Relaxed structures from a DFT study of interstitial Pt in BN (P63/mmc)

They can include metastable forms and reference structures, such as a clean host or a free molecule. Learned potentials proposed many of the starting structures, and made any amorphous part.

A periodic cell (B48N48Pt, charge -4), relaxed in HSE06:
97
Lattice="3.7508 -6.4965 6.5286 -7.5016 0 6.5286 -5.001 -8.662 0" pbc="T T T"
B -2.523 -7.222 1.727
N -4.996 -5.752 1.699
N -2.496 -5.761 1.716
B -3.741 -5.041 1.697
B -1.238 -5.013 1.75
N -3.75 -3.602 1.695
B -3.89 -9.45 1.776
N -3.765 -7.924 1.822
B -4.998 -7.201 1.834
N -1.252 -3.583 1.825
B -2.495 -2.876 1.828
B 0.005 -2.71 1.785
B -1.164 -0.755 1.929
N -6.244 -7.905 1.959
N -2.511 -1.444 1.953
N -4.991 -10.091 2.743
B -4.991 -10.099 4.347
B -6.274 -3.584 4.721
B -5.029 -1.414 4.74
B -3.758 -12.282 4.822
N -4.996 -11.566 4.814
N -2.498 -11.54 4.829
N -6.267 -9.363 4.813
N -3.728 -9.358 4.821
N 1.263 -5.074 4.818
N -5.013 -2.867 4.777
B -7.501 -10.074 4.857
B -2.502 -10.08 4.857
N -8.775 -9.362 4.881
N -1.231 -9.364 4.905
B -8.759 -7.922 4.881
B -6.254 -7.944 4.888
B -3.736 -7.939 4.906
B -1.21 -7.915 4.919
N -7.509 -7.2 4.939
N -4.999 -7.202 4.909
N 0.043 -7.201 4.856
B -7.508 -5.763 4.872
B -5.007 -5.764 4.915
B 0.008 -5.767 4.863
N -6.26 -5.033 4.851
N -3.757 -5.033 4.931
N -1.251 -5.041 4.946
B -3.759 -3.582 4.877
B -1.237 -3.591 4.882
N -2.508 -2.868 4.885
N -2.479 -7.198 4.97
B -2.497 -5.757 4.962
Pt -7.734 -1.299 6.661
N -6.236 -12.265 8.118
B -7.494 -11.539 8.108
B -4.988 -11.532 8.125
N -7.509 -10.099 8.111
N -4.999 -10.093 8.139
N -2.494 -10.094 8.107
B -6.26 -9.357 8.147
N -3.731 -3.6 8.137
N -3.739 -12.26 8.177
B -2.491 -11.534 8.163
B -8.783 -9.385 8.187
B -3.747 -9.353 8.16
B -1.241 -9.375 8.16
N -8.763 -7.932 8.183
N -6.271 -7.936 8.233
N -1.233 -7.936 8.158
B -7.502 -7.21 8.21
B -2.498 -7.222 8.187
N -7.496 -5.754 8.249
N -2.487 -5.769 8.164
N 0.016 -5.768 8.24
N -4.997 -5.735 8.248
B -1.234 -5.053 8.159
B -3.756 -5.046 8.174
B -4.993 -2.875 8.239
B -3.722 -13.713 8.299
N -10.012 -10.107 8.276
N -3.736 -7.931 8.252
B 0.029 -7.223 8.289
B -6.237 -5.003 8.256
N -6.242 -3.568 8.283
B -5.016 -7.195 8.68
N -5.034 -7.182 10.34
B -3.851 -7.875 11.043
N -3.762 -9.384 11.051
N -2.505 -7.188 11.071
B -7.501 -14.418 11.199
N -8.75 -13.716 11.222
B -5.002 -10.1 11.192
N -6.23 -9.366 11.239
B -6.127 -7.873 11.237
B -4.997 -5.863 11.18
N -6.253 -13.694 11.344
B -8.761 -12.274 11.322
N -5.004 -11.542 11.335
B -6.257 -12.255 11.352
N -7.502 -11.534 11.354
B -7.478 -10.075 11.351

A periodic cell (B48N48Pt, charge -3, net moment 1 μB), relaxed in HSE06:
97
Lattice="3.7508 -6.4965 6.5286 -7.5016 0 6.5286 -5.001 -8.662 0" pbc="T T T"
N -2.505 -5.756 1.746
N -5.005 -5.748 1.71
B -3.753 -5.035 1.711
N -3.759 -3.597 1.683
B -2.525 -7.212 1.8
B -1.254 -5.012 1.785
B -2.505 -2.874 1.836
B -3.858 -9.426 1.945
N -6.244 -7.911 1.935
N -3.76 -7.91 1.946
B -5.002 -7.195 1.866
N -1.264 -3.591 1.917
B -0.001 -2.747 1.928
N -2.506 -1.442 1.908
B -1.144 -0.764 1.946
N -5 -10.095 2.833
B -5.002 -10.091 4.432
B -6.261 -3.606 4.622
N -5.008 -2.869 4.714
B -5.005 -1.412 4.673
N 0.002 -7.203 4.841
B -7.504 -5.762 4.828
N -6.251 -5.045 4.788
B -3.768 -12.254 4.881
N -5.003 -11.551 4.891
N -2.501 -11.534 4.88
B -7.498 -10.074 4.884
B -2.507 -10.079 4.901
N -8.764 -9.362 4.856
N -6.27 -9.358 4.884
N -3.733 -9.36 4.887
N -1.237 -9.365 4.924
B -8.759 -7.922 4.856
B -6.26 -7.94 4.908
B -3.746 -7.942 4.929
B -1.245 -7.922 4.922
N -7.512 -7.197 4.923
N -5.002 -7.205 4.924
B -5.003 -5.768 4.882
B 0.001 -5.759 4.893
N -3.754 -5.034 4.91
N 1.25 -5.044 4.859
B -3.757 -3.583 4.852
B -1.239 -3.586 4.922
N -2.507 -2.869 4.902
N -2.494 -7.199 4.978
B -2.5 -5.758 4.961
N -1.251 -5.041 4.971
Pt -7.505 -1.407 6.804
N -5.006 -10.092 8.04
B -3.755 -9.367 8.034
N -3.752 -7.922 8.028
N -6.244 -12.261 8.101
N -3.745 -12.26 8.15
B -7.498 -11.538 8.133
B -4.993 -11.537 8.081
B -2.499 -11.532 8.144
N -7.508 -10.094 8.14
N -2.503 -10.088 8.055
B -6.26 -9.37 8.064
B -1.248 -9.371 8.117
N -6.259 -7.923 8.076
N -1.241 -7.93 8.112
B -5.005 -7.196 8.072
B -2.492 -7.208 8.077
N -5.002 -5.75 8.108
N -2.493 -5.762 8.073
B -3.746 -5.037 8.112
B -1.234 -5.047 8.12
N -8.759 -7.926 8.247
B -7.514 -7.196 8.171
N -7.504 -5.752 8.232
N 0.01 -5.766 8.207
B -6.254 -5.008 8.248
N -3.739 -3.6 8.182
B -3.723 -13.715 8.272
B -8.778 -9.381 8.269
B 0.028 -7.22 8.254
B -4.995 -2.874 8.345
N -9.996 -10.104 8.435
N -6.236 -3.591 8.417
N -3.749 -9.417 10.944
N -5.034 -7.183 10.986
N -2.471 -7.178 10.982
B -4.988 -10.099 11.133
B -7.496 -14.423 11.158
N -8.756 -13.699 11.23
N -6.245 -9.367 11.224
B -6.249 -7.912 11.188
B -3.748 -7.938 11.175
B -5.016 -5.765 11.194
N -6.255 -13.692 11.311
B -8.761 -12.259 11.348
B -6.254 -12.254 11.332
N -5.004 -11.537 11.29
N -7.504 -11.53 11.356
B -7.491 -10.082 11.359

A periodic cell (B48N48Pt, charge +3, net moment 1 μB), relaxed in HSE06:
97
Lattice="3.7508 -6.4965 6.5286 -7.5016 0 6.5286 -5.001 -8.662 0" pbc="T T T"
Pt -4.997 -8.662 0.007
B -2.469 -7.206 1.612
N -2.507 -5.783 1.638
N -6.226 -7.963 1.663
N -3.777 -7.964 1.667
B -1.246 -5.063 1.66
B -3.745 -5.042 1.708
N -3.751 -3.61 1.705
N -1.253 -3.619 1.737
B -5.002 -7.158 1.838
N -5.003 -5.758 1.769
B -2.506 -2.903 1.759
B 0.001 -2.939 1.798
N -2.511 -1.453 1.807
B -3.714 -9.434 1.895
N 0 -1.467 1.93
B -1.284 -0.769 1.903
B -3.761 -12.256 4.832
N -2.503 -11.543 4.836
N 1.238 -5.044 4.767
N -5.004 -11.55 4.91
B -5.004 -10.108 4.934
B -2.503 -10.097 4.903
N -8.758 -9.385 4.942
N -6.255 -9.387 4.926
N -3.753 -9.384 4.915
N -1.249 -9.383 4.922
B -8.742 -7.942 4.858
B -6.252 -7.945 4.927
B -3.752 -7.942 4.938
B -1.259 -7.942 4.938
N -7.503 -7.222 4.881
N -5.003 -7.223 4.911
N -2.502 -7.222 4.932
N 0.003 -7.218 4.936
B -7.501 -5.779 4.867
B -5 -5.78 4.926
B -2.504 -5.779 4.941
B -0.014 -5.772 4.879
N -6.252 -5.059 4.894
N -3.753 -5.058 4.943
N -1.252 -5.057 4.924
B -6.244 -3.629 4.869
B -1.253 -3.614 4.934
N -5.007 -2.887 4.945
B -4.97 -1.465 4.948
B -7.499 -10.116 4.953
B -3.746 -3.619 4.955
N -2.504 -2.892 4.959
B -3.783 -13.696 8.127
N -6.249 -12.269 8.115
N -3.747 -12.274 8.13
B -7.5 -11.547 8.14
B -5.007 -11.541 8.12
N -5 -10.103 8.132
B -6.249 -9.382 8.133
B -3.753 -9.381 8.148
N -8.757 -7.943 8.138
N -6.251 -7.938 8.142
B -7.495 -7.218 8.136
B -5.001 -7.219 8.136
B -2.501 -7.216 8.147
N -2.498 -5.773 8.148
N 0.005 -5.775 8.132
B -3.749 -5.053 8.14
B -1.254 -5.045 8.121
B -2.509 -11.532 8.206
N -7.501 -10.104 8.15
N -2.501 -10.102 8.18
B -8.738 -9.388 8.196
B -1.252 -9.382 8.207
N -3.75 -7.937 8.163
N -1.25 -7.938 8.193
B -0.011 -7.219 8.216
N -7.504 -5.778 8.152
N -5 -5.776 8.159
B -6.25 -5.063 8.171
N -6.25 -3.617 8.238
N -3.749 -3.611 8.164
B -4.992 -2.905 8.242
N -9.991 -10.117 8.307
N -8.753 -13.693 11.144
B -7.469 -14.392 11.17
B -3.751 -8.002 11.237
B -5.038 -5.727 11.18
N -6.242 -13.708 11.267
B -6.247 -12.258 11.315
B -8.754 -12.221 11.276
N -7.499 -11.541 11.337
N -3.75 -9.401 11.306
N -5.002 -11.55 11.369
B -7.507 -10.098 11.414
B -5.008 -10.118 11.366
N -6.246 -9.378 11.437
N -4.977 -7.197 11.409
N -2.526 -7.198 11.411
B -6.285 -7.955 11.461

A periodic cell (B48N48Pt, charge +2), relaxed in HSE06:
97
Lattice="3.7508 -6.4965 6.5286 -7.5016 0 6.5286 -5.001 -8.662 0" pbc="T T T"
Pt -4.995 -8.663 0.007
B -2.481 -7.214 1.617
N -6.223 -7.974 1.68
N -3.783 -7.972 1.685
N -2.509 -5.786 1.652
B -1.25 -5.059 1.693
B -3.747 -5.043 1.711
N -3.753 -3.609 1.718
B -5.003 -7.165 1.822
N -5.003 -5.758 1.763
N -1.255 -3.622 1.813
B -2.504 -2.902 1.797
N -2.501 -1.453 1.826
B -3.746 -9.449 1.932
B 0.001 -2.927 1.929
B -1.25 -0.786 1.947
N 0.003 -1.491 2.151
B -3.757 -12.259 4.83
N -2.502 -11.545 4.787
N 1.249 -5.045 4.769
B -2.501 -10.106 4.9
N -1.248 -9.385 4.908
B -8.755 -7.939 4.863
B -1.253 -7.946 4.937
N -7.507 -7.226 4.895
N -5.003 -7.228 4.939
N -2.5 -7.225 4.942
N 0.007 -7.218 4.935
B -7.503 -5.782 4.872
B -5 -5.784 4.936
B -2.502 -5.782 4.949
B -0.002 -5.771 4.888
N -6.252 -5.062 4.899
N -3.753 -5.059 4.945
N -1.249 -5.061 4.939
B -6.247 -3.628 4.874
N -5.01 -2.884 4.944
B -4.981 -1.455 4.95
N -5.003 -11.554 4.952
B -7.503 -10.117 4.978
B -5.004 -10.112 4.971
N -8.762 -9.384 4.951
N -6.258 -9.391 4.978
N -3.751 -9.39 4.962
B -6.255 -7.949 4.957
B -3.751 -7.949 4.965
B -3.75 -3.618 4.96
B -1.251 -3.617 4.96
N -2.504 -2.894 4.979
B -3.77 -13.704 8.125
N -6.248 -12.266 8.096
N -3.745 -12.275 8.13
B -7.502 -11.543 8.114
B -5.004 -11.541 8.113
N -7.505 -10.099 8.136
N -4.999 -10.099 8.128
B -6.252 -9.379 8.126
B -3.751 -9.376 8.137
N -8.76 -7.942 8.14
N -6.252 -7.936 8.132
N -3.75 -7.932 8.134
B -7.499 -7.215 8.137
B -5.002 -7.21 8.108
B -2.498 -7.212 8.117
N -5.004 -5.769 8.112
N -2.494 -5.77 8.096
N 0.011 -5.776 8.124
B -3.749 -5.05 8.103
B -1.249 -5.044 8.096
N -3.749 -3.608 8.123
B -2.506 -11.533 8.198
N -2.5 -10.1 8.174
B -8.752 -9.388 8.187
B -1.25 -9.378 8.202
N -1.245 -7.933 8.179
B 0.003 -7.22 8.211
N -7.507 -5.777 8.166
B -6.254 -5.054 8.175
B -4.995 -2.903 8.246
N -10.001 -10.117 8.307
N -6.25 -3.616 8.288
N -8.754 -13.669 10.924
B -7.502 -14.376 11.126
B -8.754 -12.234 11.146
B -5.005 -5.712 11.144
N -6.252 -13.708 11.249
B -6.25 -12.259 11.278
N -7.498 -11.539 11.262
N -3.749 -9.401 11.311
B -3.752 -7.993 11.253
N -5.001 -11.552 11.356
B -7.504 -10.102 11.382
B -5.005 -10.118 11.361
N -6.243 -9.377 11.423
N -4.974 -7.189 11.392
N -2.53 -7.189 11.393
B -6.275 -7.949 11.457

A periodic cell (B48N48Pt, charge +3, net moment 1 μB), relaxed in DD-RSH-CAM:
97
Lattice="3.7508 -6.4965 6.5286 -7.5016 0 6.5286 -5.001 -8.662 0" pbc="T T T"
Pt -4.995 -8.66 0.006
B -2.467 -7.206 1.617
N -2.506 -5.783 1.642
N -6.224 -7.964 1.654
N -3.779 -7.965 1.66
B -1.246 -5.063 1.663
B -3.744 -5.042 1.708
N -3.751 -3.611 1.704
N -1.253 -3.62 1.731
B -5.002 -7.158 1.833
N -5.003 -5.76 1.764
B -2.506 -2.904 1.754
B 0.001 -2.941 1.787
N -2.511 -1.453 1.799
B -3.713 -9.435 1.889
N 0 -1.465 1.907
B -1.285 -0.771 1.895
B -3.76 -12.255 4.831
N -2.503 -11.543 4.837
N 1.239 -5.044 4.771
N -5.004 -11.55 4.901
B -7.498 -10.117 4.943
B -5.004 -10.108 4.925
B -2.503 -10.097 4.897
N -8.758 -9.386 4.935
N -6.255 -9.388 4.916
N -3.753 -9.385 4.905
N -1.25 -9.382 4.914
B -8.741 -7.943 4.857
B -6.252 -7.945 4.922
B -3.752 -7.942 4.932
B -1.259 -7.943 4.931
N -7.503 -7.223 4.879
N -5.003 -7.224 4.906
N -2.502 -7.222 4.926
N 0.003 -7.218 4.931
B -7.501 -5.779 4.866
B -5 -5.78 4.921
B -2.504 -5.779 4.935
B -0.015 -5.773 4.875
N -6.252 -5.059 4.892
N -3.753 -5.058 4.937
N -1.252 -5.057 4.918
B -6.244 -3.629 4.867
B -3.746 -3.62 4.947
B -1.253 -3.614 4.926
N -5.006 -2.887 4.939
N -2.503 -2.893 4.949
B -4.968 -1.466 4.943
B -3.784 -13.695 8.131
N -6.25 -12.269 8.125
N -3.747 -12.274 8.135
B -7.5 -11.546 8.149
B -5.007 -11.541 8.127
N -5.001 -10.103 8.137
B -6.249 -9.381 8.139
N -8.757 -7.942 8.144
N -6.251 -7.938 8.148
B -7.494 -7.218 8.143
B -5.001 -7.218 8.143
N 0.005 -5.775 8.139
B -3.749 -5.053 8.15
B -1.255 -5.044 8.131
B -2.51 -11.532 8.207
N -7.501 -10.104 8.156
N -2.501 -10.102 8.183
B -8.738 -9.387 8.2
B -3.754 -9.381 8.153
B -1.252 -9.382 8.208
N -3.75 -7.937 8.168
N -1.25 -7.938 8.195
B -2.501 -7.215 8.153
B -0.012 -7.218 8.217
N -7.503 -5.778 8.16
N -5 -5.776 8.169
N -2.498 -5.773 8.158
B -6.25 -5.064 8.178
N -6.25 -3.618 8.237
N -3.749 -3.611 8.173
B -4.992 -2.906 8.243
N -9.991 -10.117 8.304
B -7.467 -14.391 11.178
N -8.752 -13.694 11.167
B -3.751 -8.001 11.242
B -5.038 -5.726 11.186
N -6.242 -13.707 11.275
B -6.247 -12.257 11.32
B -8.754 -12.219 11.287
N -7.5 -11.541 11.344
N -3.75 -9.4 11.31
N -5.002 -11.55 11.37
B -7.507 -10.097 11.411
B -5.008 -10.118 11.366
N -6.247 -9.378 11.433
N -4.975 -7.196 11.417
N -2.528 -7.197 11.419
B -6.287 -7.956 11.457

A periodic cell (B48N48Pt, charge +2, net moment 2 μB), relaxed in DD-RSH-CAM:
97
Lattice="3.7508 -6.4965 6.5286 -7.5016 0 6.5286 -5.001 -8.662 0" pbc="T T T"
B -2.471 -7.202 1.728
N -2.498 -5.773 1.695
B -1.242 -5.057 1.661
B -3.746 -5.046 1.727
N -3.747 -3.611 1.687
N -1.251 -3.61 1.692
B -2.504 -2.893 1.724
B 0 -2.918 1.724
N -6.253 -7.937 1.84
N -3.749 -7.939 1.847
N -5.003 -5.762 1.794
N -2.512 -1.446 1.789
N 0 -1.443 1.844
B -3.712 -9.405 1.9
B -5.001 -7.174 1.905
B -1.288 -0.741 1.901
N 1.238 -5.045 4.746
B -3.758 -12.262 4.839
B -8.741 -7.939 4.831
B -0.014 -5.772 4.833
B -6.246 -3.62 4.824
B -4.972 -1.46 4.814
N -5.001 -11.547 4.903
N -2.501 -11.549 4.862
B -7.497 -10.11 4.916
B -5.002 -10.105 4.937
B -2.503 -10.1 4.91
N -8.751 -9.382 4.866
N -6.251 -9.382 4.926
N -3.752 -9.382 4.927
N -1.253 -9.381 4.906
B -6.251 -7.939 4.931
B -3.753 -7.938 4.946
B -1.258 -7.938 4.904
N -7.501 -7.216 4.886
N -5.003 -7.216 4.931
N -2.503 -7.217 4.929
N -0.002 -7.217 4.853
B -7.504 -5.772 4.87
B -5.001 -5.772 4.924
B -2.502 -5.773 4.927
N -6.254 -5.053 4.886
N -3.751 -5.053 4.93
N -1.252 -5.051 4.9
B -3.746 -3.613 4.911
B -1.252 -3.608 4.914
N -5.002 -2.887 4.86
N -2.501 -2.887 4.925
Pt 3.75 -6.496 6.527
N -6.252 -12.27 8.129
B -7.501 -11.548 8.139
B -5.007 -11.544 8.143
N -5.001 -10.104 8.124
B -6.25 -9.383 8.127
B -3.752 -9.384 8.13
N -6.25 -7.94 8.125
N -3.749 -7.94 8.123
B -7.495 -7.218 8.15
B -5 -7.22 8.108
B -2.501 -7.217 8.122
N -7.499 -5.775 8.148
N -5.001 -5.775 8.127
N -2.502 -5.774 8.128
B -6.249 -5.056 8.143
B -3.752 -5.051 8.117
B -1.256 -5.047 8.138
B -3.78 -13.696 8.24
N -3.751 -12.269 8.194
B -2.506 -11.537 8.229
N -7.501 -10.105 8.153
N -2.499 -10.103 8.168
B -8.739 -9.384 8.221
B -1.249 -9.385 8.184
N -8.751 -7.94 8.201
N -1.252 -7.941 8.168
B -0.013 -7.217 8.223
N -0.001 -5.774 8.188
N -6.253 -3.608 8.192
N -3.752 -3.609 8.15
B -4.995 -2.895 8.215
N -9.991 -10.112 8.308
B -3.752 -7.982 11.149
B -7.465 -14.416 11.152
N -8.752 -13.713 11.209
N -5.004 -7.217 11.207
N -2.5 -7.22 11.213
B -5.04 -5.752 11.154
N -6.242 -13.709 11.265
B -6.248 -12.263 11.329
B -8.753 -12.239 11.33
B -5.007 -10.11 11.327
N -3.75 -9.395 11.26
B -6.282 -7.955 11.325
N -7.502 -11.547 11.362
N -5.005 -11.545 11.367
B -7.511 -10.1 11.392
N -6.255 -9.384 11.359

A periodic cell (B48N48Pt, charge +1, net moment 1 μB), relaxed in DD-RSH-CAM:
97
Lattice="3.7508 -6.4965 6.5286 -7.5016 0 6.5286 -5.001 -8.662 0" pbc="T T T"
B -2.479 -7.213 1.706
N -2.487 -5.772 1.684
B -3.734 -5.051 1.718
B -1.237 -5.051 1.663
N -3.738 -3.611 1.725
N -1.237 -3.608 1.748
B -3.723 -9.384 1.822
N -3.728 -7.938 1.825
N -4.988 -5.774 1.763
B -2.491 -2.9 1.817
B 0.017 -2.899 1.772
B -4.959 -7.201 1.865
N 0.024 -1.455 1.932
N -6.239 -7.94 1.965
N -2.501 -1.458 1.971
B -1.239 -0.762 2.053
N 1.252 -5.04 4.594
N 0.002 -7.218 4.701
B -0.004 -5.772 4.703
B -3.744 -12.258 4.754
N -2.489 -11.549 4.778
N -1.239 -9.384 4.841
B -1.247 -7.943 4.819
N -1.239 -5.055 4.845
N -4.989 -11.55 4.887
B -4.987 -10.107 4.942
B -2.489 -10.105 4.862
N -8.741 -9.383 4.925
N -3.737 -9.386 4.93
B -8.741 -7.94 4.907
B -3.739 -7.942 4.939
N -7.492 -7.217 4.946
N -2.489 -7.22 4.895
B -7.49 -5.772 4.922
B -2.492 -5.778 4.899
N -6.239 -5.052 4.929
N -3.738 -5.053 4.94
B -6.236 -3.612 4.874
B -3.738 -3.611 4.938
B -1.239 -3.611 4.899
N -4.99 -2.888 4.898
B -4.983 -1.447 4.852
B -7.492 -10.109 4.959
N -6.24 -9.385 4.965
B -6.241 -7.94 4.976
N -4.99 -7.22 4.961
B -4.988 -5.776 4.951
N -2.487 -2.89 4.952
Pt 2.513 -6.494 6.529
B -7.489 -11.545 8.116
N -7.489 -10.103 8.113
N -4.989 -10.104 8.124
B -6.239 -9.381 8.103
B -3.737 -9.385 8.131
N -6.238 -7.936 8.092
N -3.735 -7.94 8.107
B -7.489 -7.215 8.115
B -4.986 -7.217 8.077
B -2.486 -7.216 8.146
N -7.49 -5.771 8.124
N -4.988 -5.771 8.089
N -2.486 -5.773 8.129
B -6.24 -5.05 8.113
B -3.736 -5.048 8.095
N -3.739 -3.605 8.103
N -6.238 -12.269 8.155
B -4.992 -11.544 8.179
B -2.487 -11.545 8.249
N -9.989 -10.102 8.21
N -2.486 -10.106 8.179
B -8.736 -9.379 8.155
B -1.236 -9.385 8.22
N -8.739 -7.936 8.159
N -1.236 -7.94 8.227
B -1.243 -5.047 8.201
N -6.239 -3.606 8.167
B -4.987 -2.884 8.155
N -3.74 -12.269 8.269
N 0.004 -5.774 8.341
B -3.768 -13.696 8.386
B 0 -7.221 8.366
B -4.987 -5.732 11.001
N -8.727 -13.698 11.083
N -4.989 -7.217 11.088
B -7.477 -14.432 11.216
B -8.736 -12.256 11.237
B -6.269 -7.956 11.188
B -3.71 -7.957 11.196
N -2.479 -7.218 11.241
N -7.489 -11.546 11.329
B -7.494 -10.105 11.336
B -4.989 -10.108 11.332
N -6.24 -9.383 11.29
N -3.737 -9.383 11.312
N -6.241 -13.714 11.355
B -6.24 -12.268 11.362
N -4.991 -11.546 11.402

A periodic cell (B48N48Pt), relaxed in DD-RSH-CAM:
97
Lattice="3.7508 -6.4965 6.5286 -7.5016 0 6.5286 -5.001 -8.662 0" pbc="T T T"
N -0.022 -1.513 1.237
N -3.749 -7.99 1.324
B -1.255 -0.773 1.408
N -6.261 -7.986 1.452
B -5.018 -7.258 1.477
N -1.252 -3.656 1.544
N -5 -5.819 1.587
N -2.499 -5.821 1.564
B -3.748 -5.096 1.601
B -1.248 -5.097 1.579
B -2.499 -2.931 1.584
N -2.5 -1.487 1.559
N -3.748 -3.653 1.651
Pt -3.741 -8.683 3.281
N -8.738 -9.385 4.884
B -8.738 -7.943 4.899
B -7.49 -5.776 4.943
N 1.265 -5.048 4.911
B -6.239 -3.612 4.883
N -4.987 -2.893 4.873
B -4.987 -1.449 4.853
B -3.737 -12.267 4.961
N -4.986 -11.542 4.997
N -2.485 -11.544 4.976
B -7.491 -10.104 4.969
N -7.49 -7.218 4.977
N 0.016 -7.214 5.004
B 0.016 -5.77 4.979
N -6.241 -5.051 4.967
N -1.231 -5.045 5.018
B -3.737 -3.612 4.952
B -1.235 -3.605 4.982
N -2.486 -2.886 4.952
B -5.006 -10.104 5.089
B -2.467 -10.105 5.087
N -6.25 -9.377 5.099
N -1.223 -9.377 5.111
B -6.245 -7.929 5.134
B -4.996 -5.763 5.122
B -2.479 -5.761 5.144
N -3.737 -5.05 5.068
N -3.736 -9.373 5.24
B -1.229 -7.928 5.155
B -3.737 -7.884 5.295
N -5.013 -7.188 5.312
N -2.462 -7.188 5.325
N -9.974 -10.175 7.779
B -11.249 -9.479 7.795
B -7.507 -2.94 7.947
B -8.741 -9.434 7.957
N -8.736 -7.986 7.991
B -9.981 -7.259 8.002
N -6.249 -3.651 8.023
B -4.989 -2.938 7.97
B -3.75 -13.756 8.116
B -7.496 -11.588 8.149
N -7.497 -10.145 8.114
B -7.495 -7.259 8.121
N -7.499 -5.815 8.139
B -6.248 -5.089 8.139
N -3.744 -3.65 8.125
N -6.246 -12.307 8.206
N -3.747 -12.311 8.182
B -4.996 -11.586 8.213
B -2.497 -11.589 8.182
N -4.997 -10.142 8.235
N -2.497 -10.146 8.236
B -6.249 -9.421 8.192
B -1.245 -9.423 8.225
N -6.248 -7.978 8.207
N -1.244 -7.979 8.245
B -4.998 -7.252 8.238
B 0.005 -7.258 8.176
N -4.999 -5.808 8.218
N 0.002 -5.814 8.178
B -3.746 -5.089 8.208
B -1.246 -5.089 8.217
B -3.747 -9.42 8.257
N -3.747 -7.975 8.268
B -2.494 -7.254 8.258
N -2.496 -5.81 8.252
B -7.489 -14.44 11.363
N -8.739 -13.714 11.384
N -6.238 -13.717 11.386
B -8.738 -12.27 11.438
B -6.239 -12.273 11.408
N -4.989 -11.552 11.415
N -7.489 -11.548 11.439
B -4.989 -10.108 11.402
N -6.237 -9.384 11.443
N -3.739 -9.388 11.368
B -6.239 -7.94 11.444
B -3.74 -7.944 11.361
N -4.99 -7.218 11.375
N -2.488 -7.222 11.352
B -4.989 -5.774 11.395
B -7.485 -10.103 11.504

A periodic cell (B48N48Pt, charge -1, net moment 1 μB), relaxed in DD-RSH-CAM:
97
Lattice="3.7508 -6.4965 6.5286 -7.5016 0 6.5286 -5.001 -8.662 0" pbc="T T T"
B -2.496 -7.214 1.709
N -2.487 -5.767 1.7
B -3.737 -5.044 1.728
B -1.237 -5.037 1.698
N -3.742 -3.604 1.749
N -3.741 -7.934 1.833
N -4.988 -5.76 1.762
N -1.236 -3.599 1.819
B -3.732 -9.385 1.874
B -4.994 -7.2 1.896
B -2.496 -2.88 1.881
B 0.025 -2.878 1.864
B -1.238 -0.714 1.927
N -6.237 -7.894 2.078
N -2.523 -1.456 2.062
N 0.047 -1.456 2.065
N -0.005 -7.204 4.661
B 0.005 -5.763 4.731
N 1.247 -5.033 4.679
B -3.741 -12.269 4.823
N -2.488 -11.541 4.837
N -1.237 -9.376 4.823
B -1.234 -7.928 4.799
B -6.246 -3.599 4.806
B -4.994 -1.429 4.828
N -4.99 -11.544 4.934
B -2.486 -10.099 4.883
N -8.742 -9.372 4.934
B -8.741 -7.93 4.914
B -3.736 -7.932 4.95
N -2.488 -7.208 4.897
B -7.491 -5.767 4.894
B -4.991 -5.766 4.939
B -2.49 -5.765 4.904
N -6.24 -5.045 4.892
N -3.741 -5.043 4.934
N -1.243 -5.042 4.867
B -3.744 -3.597 4.928
B -1.241 -3.601 4.927
N -4.991 -2.877 4.864
B -7.492 -10.095 4.963
B -4.989 -10.1 4.961
N -6.239 -9.376 4.997
N -3.737 -9.375 4.955
B -6.239 -7.933 4.972
N -7.49 -7.209 4.957
N -4.987 -7.209 4.974
N -2.491 -2.879 4.966
Pt 2.514 -7.214 6.344
B -7.485 -11.543 8.121
N -7.491 -10.099 8.106
N -4.988 -10.095 8.098
B -6.241 -9.374 8.084
B -3.734 -9.375 8.104
N -6.243 -7.932 8.054
N -3.736 -7.933 8.058
B -7.492 -7.208 8.11
B -4.989 -7.209 8.069
B -2.485 -7.214 8.13
N -7.491 -5.763 8.138
N -4.987 -5.763 8.06
N -2.485 -5.769 8.121
B -6.237 -5.043 8.135
B -3.735 -5.044 8.098
N -3.736 -3.599 8.118
N -6.234 -12.266 8.151
B -4.986 -11.537 8.164
B -2.489 -11.542 8.233
N -9.985 -10.098 8.241
N -2.485 -10.101 8.154
B -8.74 -9.375 8.16
B -1.238 -9.375 8.215
N -8.744 -7.931 8.154
N -1.237 -7.933 8.221
B -1.231 -5.05 8.195
N -6.236 -3.603 8.221
B -4.988 -2.879 8.192
N -3.742 -12.26 8.257
N 0.015 -5.765 8.333
B -3.73 -13.7 8.405
B 0.01 -7.217 8.387
N -4.99 -7.209 10.731
B -7.485 -14.425 11.248
N -8.727 -13.696 11.186
B -4.988 -10.103 11.229
N -6.241 -9.392 11.169
N -3.734 -9.392 11.185
B -6.228 -7.925 11.156
B -3.752 -7.924 11.17
N -2.472 -7.204 11.203
B -4.99 -5.781 11.174
B -8.738 -12.268 11.299
N -7.488 -11.541 11.328
N -4.988 -11.544 11.35
B -7.484 -10.097 11.288
N -6.236 -13.705 11.368
B -6.239 -12.263 11.352
